Computed properties of Ba2SbSnP (P21/m)

The starting structure is a calculated one from the Alexandria database (agm005001701).

Method
The geometry is from HSE06 (VASP, 520 eV cutoff) under symmetry constraints. Values from r2SCAN (VASP) and the machine-learned potential PET-OMat-S follow a separate relaxation.

Computing times, on virtual CPUs of a shared Intel Xeon server
Method | k-points | One run
HSE06 (VASP) | 2×4×2 | 6.9 min on 16 CPUs
r2SCAN (VASP) | 4×6×3 | 3.5 min on 8 CPUs
MS-PBEl (VASP) | 4×6×3 | 13 min on 2 CPUs
HSEsol (VASP) | 2×3×2 | 3.6 min on 8 CPUs
PET-OMat-S | n/a | under 1 s on 1 CPU
One run is the wall time to compute the 10-atom cell from scratch, at fixed geometry with those k-points, plus any analysis of its bands, orbitals and charges, which differs between methods. Semilocal runs correct the energies, forces and stresses of HSE06 (VASP) for a coarse k-mesh, and a single run's time leaves them out.

Spin-orbit coupling is left out of the properties listed below, though the crystal holds Sb. The formation energy's elemental references include orthorhombic P. The HSE06 k-mesh is coarse, which can put its gap about 0.05 eV off.

Structure
The crystal is monoclinic (P21/m). Its primitive cell in JSON:
{"lattice_angstrom": [[7.6246, 0.0, -0.055], [0.0, 4.5783, 0.0], [-3.8837, 0.0, 10.8664]], "species": ["P", "P", "Sn", "Sn", "Sb", "Sb", "Ba", "Ba", "Ba", "Ba"], "fractional": [[0.8282, 0.75, 0.8216], [0.1718, 0.25, 0.1784], [0.4762, 0.75, 0.784], [0.5238, 0.25, 0.216], [0.6974, 0.75, 0.3681], [0.3026, 0.25, 0.6319], [0.2153, 0.75, 0.3782], [0.7847, 0.25, 0.6218], [0.232, 0.75, 0.999], [0.768, 0.25, 0.001]]}

Stability
At 0 K, PBEsol in the program VASP finds almost no stiffness against one strain.

Properties
Property | HSE06 | r2SCAN | PET-OMat-S
Band gap (eV) | 0.44 | 0.11 | n/a
Formation energy (eV/atom) | −0.923 | −0.985 | −0.808
Volume per atom (Å³) | 37.83 | 38.14 | 38.73
Bulk modulus (GPa) | n/a | n/a | 25

In HSE06 the valence edge is mainly Sb p and P p.